Sn5Si2C (Cmm2)

Sn5Si2C was modelled from Ge5Si2C (Cmm2; itself made from Ge by substitution) by replacing Ge by Sn.

How was it computed?
Structure relaxed by r2SCAN in our DFT code. Relaxed separately: PBEsol (our DFT code) and the machine-learned potential MACE-MPA-0.

Computing times, on virtual CPUs of a shared AMD EPYC server
Method | k-points | One run
r2SCAN (our DFT code) | 8×8×8 | 2.9 min on 1 CPU
PBEsol (our DFT code) | 8×8×8 | 1.8 min on 1 CPU
MS-B86bl (VASP) | 8×8×8 | not given
HSEsol (our DFT code) | 7×7×7 | 1.7 min on 8 CPUs
HSE06 (our DFT code) | 7×7×7 | 75 s on 8 CPUs
MACE-MPA-0 | n/a | under 1 s on 1 CPU
One run is the wall time to compute the 8-atom cell from scratch, at fixed geometry with those k-points, plus any analysis of its bands, orbitals and charges, which differs between methods.

The cell's proportions changed by 26% as it relaxed. A machine-learned potential finds that this structure, once disturbed, distorts and gains at least 27 meV per atom. The formation energy's elemental references include diamond-cubic C. The density of states is a broadened average over interpolated bands, and can be 20% or more from the value at the Fermi level itself.

Where are the atoms?
The crystal is orthorhombic (Cmm2). Its primitive cell in fractional coordinates:
a, b, c = 5.656, 5.656, 6.448 Å; α, β, γ = 90°, 90°, 98.58°
C 0 0 0.4501
Si 0.2098 0.2098 0.282
Si 0.7902 0.7902 0.282
Sn 0 0.5 0.0481
Sn 0.2027 0.7973 0.6943
Sn 0.5 0.5 0.5011
Sn 0.5 0 0.0481
Sn 0.7973 0.2027 0.6943

What is known of its stability?
At 0 K, r2SCAN finds it unstable, with imaginary vibration at the zone centre (down to 68i cm⁻¹). In r2SCAN it is unstable against its elements.

What does the calculation predict?
Property | Method and value
Formation energy (eV/atom) | r2SCAN gives 0.425, PBEsol gives 0.373, MACE-MPA-0 gives 0.310
Volume per atom (Å³) | r2SCAN gives 25.49, PBEsol gives 25.08, MACE-MPA-0 gives 25.55
Bulk modulus (GPa) | MACE-MPA-0 gives 55
Density of states at E_F (states/eV per atom) | r2SCAN gives 0.33, PBEsol gives 0.37

It has no band gap in r2SCAN. It has none in HSEsol or HSE06 either. The tight-binding model GFN1-xTB has no result, as it relaxes the crystal to another structure.